Relaxed structures: ZnCdO2

Superlattices of ZnCdO2 and MgCdO2 were built with (001) interfaces. Each has n planes of Zn and then n of Mg, and n was varied. Indices refer to the conventional cell of the ordered crystal (P-4m2). Each stands free: its atoms and lattice relaxed, so the two kinds of layer share one in-plane lattice. The two pure crystals are given unstrained, in the same structure.

MgZnCd2O4 (P-4m2), 2 + 2 superlattice, relaxed in PBEsol (VASP):
{"group": "P-4m2", "cell": {"a": 3.376, "c": 19.538}, "sites": [["Cd", "1a", 0, 0, 0], ["Cd", "1d", 0, 0, 0.5], ["Cd", "2e", 0, 0, 0.25], ["Mg", "2f", 0.5, 0.5, 0.125], ["O", "2g", 0, 0.5, 0.0715], ["O", "2g", 0, 0.5, 0.3214], ["O", "2g", 0, 0.5, 0.5714], ["O", "2g", 0, 0.5, 0.8214], ["Zn", "2f", 0.5, 0.5, 0.375]]}
